Magnetic moments of Li2CoMnO4 (P2/c)

The starting structure is Materials Project mp-1173910.

Method
VASP relaxed the atoms and the lattice in PBE+U, with PBE PAW potentials (Li_sv, O, Mn_pv, Co), a 520 eV cutoff, Gaussian smearing of 0.05 eV, U = 3.9 eV on Mn d, U = 3.32 eV on Co d and 5×4×5 k-points along the computed cell's own vectors. r2SCAN was run once at that geometry, with no U, from the same starting spins. The spins are collinear and spin–orbit coupling is left out, so no moment has an orbital part. An atom's moment is the part within a sphere round it, so the atoms' moments needn't add up to the cell's. In a test, such moments on V to Ni lay typically 0.2 to 0.4 μB from measured ordered moments. In a test, a search of spin orders like the one below ended with antiparallel spins for three in four known antiferromagnets, and with parallel ones for seven in eight ferromagnets.

Computing times, on virtual CPUs of a shared server
Method | k-points | Work | Runs | Total CPU time
PBE+U (VASP) | 5×4×5 | 1 cell of 16 atoms, relaxed | 21 | 5 h
r2SCAN (VASP) | 5×4×5 | 1 cell of 16 atoms, fixed geometry | 1 | 2.5 h
A total includes any relaxation, mostly from another method's geometry, and further runs for band edges, spin states, other properties or references, whose cells and meshes can differ.

The PBE+U formation energy is against the pure elements, each relaxed by the same method but with no U on Mn or Co. It includes the fitted corrections of Wang et al. (2021) that the Materials Project uses: −0.687 eV for each O, −1.668 eV for each Mn and −1.638 eV for each Co. In a test on known compounds, such values lay typically 0.05 eV per atom from measured enthalpies, and over 0.18 in one case of ten. It doesn't show whether the crystal is stable against other compounds.

Results
Net spin moment of the 16-atom cell: PBE+U gives 0.00 μB, r2SCAN gives 0.00 μB
Formation energy: PBE+U gives −1.945 eV/atom
Volume: PBE+U gives 9.05 Å³ per atom

In PBE+U the state given has antiparallel spins that cancel, and a gap at the computed k-points. Its spins started with sizes of 5 μB on Mn and 4 μB on Co. The crystal was first relaxed from a start with parallel spins, and two other patterns of signs were then tried at that geometry. The lower lay 3 meV per atom of Co or Mn below the first state, so it was relaxed in its turn and is the one given. The first had parallel spins, with a net moment of 12.00 μB for this cell. So small a difference leaves the true order open. The same was done from low starting moments on Co, which ended 4 meV per atom higher, with no moment on Co. The relaxation kept the symmetry of the atoms and their starting spins. Any distortions of under 0.02 Å were then averaged out.

Structure
The crystal is monoclinic (P2/c). Its 16-atom cell in JSON:
{"lattice_angstrom": [[5.1083, 0.0, 0.0076], [0.0, 5.9574, 0.0], [-1.6552, 0.0, 4.757]], "species": ["Li", "Li", "Li", "Li", "O", "O", "O", "O", "O", "O", "O", "O", "Mn", "Mn", "Co", "Co"], "fractional": [[0.5, 0.6288, 0.75], [0.5, 0.3712, 0.25], [0.5, 0.1324, 0.75], [0.5, 0.8676, 0.25], [0.7656, 0.6481, 0.5215], [0.7656, 0.3519, 0.0215], [0.2344, 0.6481, 0.9785], [0.2344, 0.3519, 0.4785], [0.7782, 0.1097, 0.4973], [0.7782, 0.8903, 0.9973], [0.2218, 0.1097, 0.0027], [0.2218, 0.8903, 0.5027], [0.0, 0.1242, 0.25], [0.0, 0.8758, 0.75], [0.0, 0.3833, 0.75], [0.0, 0.6167, 0.25]]}

Spin moments in μB, in the same order of atoms:
PBE+U: 0.00 0.00 0.00 0.00 0.04 −0.04 0.04 −0.04 0.04 −0.04 0.04 −0.04 3.11 −3.11 2.69 −2.69
r2SCAN: 0.00 0.00 0.00 0.00 0.00 0.00 0.00 0.00 0.06 −0.06 0.06 −0.06 2.89 −2.89 2.65 −2.65